Relaxed structures: YInN2

Hydrostatic pressure was applied to YInN2. The atoms and the lattice relaxed at each pressure.

YInN2 (P-3m1), at 2 GPa, relaxed in PBEsol (VASP):
{"group": "P-3m1", "cell": {"a": 3.368, "c": 16.222}, "sites": [["In", "1b", 0, 0, 0.5], ["In", "2d", "1/3", "2/3", 0.6626], ["N", "2c", 0, 0, 0.2562], ["N", "2d", "1/3", "2/3", 0.4186], ["N", "2d", "1/3", "2/3", 0.9133], ["Y", "1a", 0, 0, 0], ["Y", "2d", "1/3", "2/3", 0.174]]}

YInN2 (P-3m1), at 4 GPa, relaxed in PBEsol (VASP):
{"group": "P-3m1", "cell": {"a": 3.356, "c": 16.162}, "sites": [["In", "1b", 0, 0, 0.5], ["In", "2d", "1/3", "2/3", 0.6625], ["N", "2c", 0, 0, 0.2563], ["N", "2d", "1/3", "2/3", 0.4187], ["N", "2d", "1/3", "2/3", 0.9132], ["Y", "1a", 0, 0, 0], ["Y", "2d", "1/3", "2/3", 0.174]]}

YInN2 (P-3m1), at 6 GPa, relaxed in PBEsol (VASP):
{"group": "P-3m1", "cell": {"a": 3.345, "c": 16.104}, "sites": [["In", "1b", 0, 0, 0.5], ["In", "2d", "1/3", "2/3", 0.6624], ["N", "2c", 0, 0, 0.2565], ["N", "2d", "1/3", "2/3", 0.4187], ["N", "2d", "1/3", "2/3", 0.9132], ["Y", "1a", 0, 0, 0], ["Y", "2d", "1/3", "2/3", 0.1741]]}

YInN2 (P-3m1), at 8 GPa, relaxed in PBEsol (VASP):
{"group": "P-3m1", "cell": {"a": 3.334, "c": 16.049}, "sites": [["In", "1b", 0, 0, 0.5], ["In", "2d", "1/3", "2/3", 0.6624], ["N", "2c", 0, 0, 0.2566], ["N", "2d", "1/3", "2/3", 0.4188], ["N", "2d", "1/3", "2/3", 0.9131], ["Y", "1a", 0, 0, 0], ["Y", "2d", "1/3", "2/3", 0.1742]]}
